Relaxed structures: GeSi2

A uniaxial stress strained GeSi2 along [0001]. Positive strain is tensile. Indices refer to the conventional cell of the ordered crystal (P3m1). On the cubic axes of the simpler crystal in which Si and Ge aren't told apart, [0001] is of the type <111>. The atoms and the rest of the lattice relaxed, so that the only stress is the imposed one.

GeSi2 (P3m1), -1% uniaxial strain along [0001], relaxed in PBEsol (GPAW):
{"group": "P3m1", "cell": {"a": 3.91, "c": 9.453}, "sites": [["Ge", "1a", 0, 0, 0.0823], ["Ge", "1c", "2/3", "1/3", 0.419], ["Si", "1a", 0, 0, 0.8287], ["Si", "1b", "1/3", "2/3", 0.5032], ["Si", "1b", "1/3", "2/3", 0.7506], ["Si", "1c", "2/3", "1/3", 0.1662]]}

GeSi2 (P3m1), -2% uniaxial strain along [0001], relaxed in PBEsol (GPAW):
{"group": "P3m1", "cell": {"a": 3.917, "c": 9.357}, "sites": [["Ge", "1a", 0, 0, 0.0829], ["Ge", "1c", "2/3", "1/3", 0.4196], ["Si", "1a", 0, 0, 0.828], ["Si", "1b", "1/3", "2/3", 0.5026], ["Si", "1b", "1/3", "2/3", 0.7512], ["Si", "1c", "2/3", "1/3", 0.1656]]}

GeSi2 (P3m1), -3% uniaxial strain along [0001], relaxed in PBEsol (GPAW):
{"group": "P3m1", "cell": {"a": 3.925, "c": 9.262}, "sites": [["Ge", "1a", 0, 0, 0.0835], ["Ge", "1c", "2/3", "1/3", 0.4202], ["Si", "1a", 0, 0, 0.8273], ["Si", "1b", "1/3", "2/3", 0.502], ["Si", "1b", "1/3", "2/3", 0.7519], ["Si", "1c", "2/3", "1/3", 0.165]]}

GeSi2 (P3m1), -3% uniaxial strain along [0001], other dimensions held, relaxed in PBEsol (GPAW):
{"group": "P3m1", "cell": {"a": 3.903, "c": 9.262}, "sites": [["Ge", "1a", 0, 0, 0.0832], ["Ge", "1c", "2/3", "1/3", 0.42], ["Si", "1a", 0, 0, 0.8276], ["Si", "1b", "1/3", "2/3", 0.5023], ["Si", "1b", "1/3", "2/3", 0.7517], ["Si", "1c", "2/3", "1/3", 0.1652]]}
